Computed properties of Hf3Pb3C4Ge2 (Pmm2)

Hf3Pb3C4Ge2 was modelled from Sn3Si3C4Ge2 (Pmm2; itself made from SiC by substitution) by replacing Si by Pb, then replacing Sn by Hf.

PBEsol: plane-wave DFT (VASP), gave the structure
HSE06: hybrid DFT (VASP), at the PBEsol geometry
PET-OMAD-S: machine-learned potential, relaxed for itself

Computing times, on virtual CPUs of a shared AMD EPYC server
Method | k-points | One run
PBEsol (VASP) | 8×8×2 | 5.9 min on 8 CPUs
r2SCAN (VASP) | 8×8×2 | 8.9 min on 8 CPUs
HSE06 (VASP) | 8×8×2 | 75 min on 16 CPUs
PET-OMAD-S | n/a | under 1 s on 1 CPU
One run is the wall time to compute the 12-atom cell from scratch, at fixed geometry with those k-points, plus any analysis of its bands, orbitals and charges, which differs between methods. HSE06 (VASP) takes its exact exchange from every second k-point along each axis.

A machine-learned potential finds that this structure, once disturbed, distorts and gains at least 223 meV per atom. The formation energy's elemental references include diamond-cubic C. HSE06 tends to make a metal's bands too wide and its moments too large, so a GGA is often nearer to measurement. The density of states is a broadened average over interpolated bands, and can be 20% or more from the value at the Fermi level itself.

The crystal is orthorhombic, Pmm2 (No. 25), with a = 3.584 Å, b = 3.649 Å, c = 18.536 Å. Its sites are C 1a (0, 0, 0.0306), 1d (1/2, 1/2, 0.1830), 1a (0, 0, 0.3108), 1d (1/2, 1/2, 0.4603); Pb 1b (0, 1/2, 0.3852), 1c (1/2, 0, 0.5342), 1b (0, 1/2, 0.1074); Ge 1a (0, 0, 0.6531), 1d (1/2, 1/2, 0.8629); Hf 1c (1/2, 0, 0.2465), 1b (0, 1/2, 0.7580), 1c (1/2, 0, 0.9680).

Property | Method and value
Formation energy (eV/atom) | PBEsol gives 0.750, PET-OMAD-S gives 0.742
Volume per atom (Å³) | PBEsol gives 20.20, PET-OMAD-S gives 20.26
Density of states within 0.4 eV of E_F (states/eV per atom) | PBEsol gives 0.43, HSE06 gives 0.28

It has no band gap in PBEsol. It has none in HSE06 either.

At 0 K, PET-OMAD-S finds it unstable, with imaginary vibration at the zone centre (down to 44i cm⁻¹). In PBEsol it is unstable against its elements.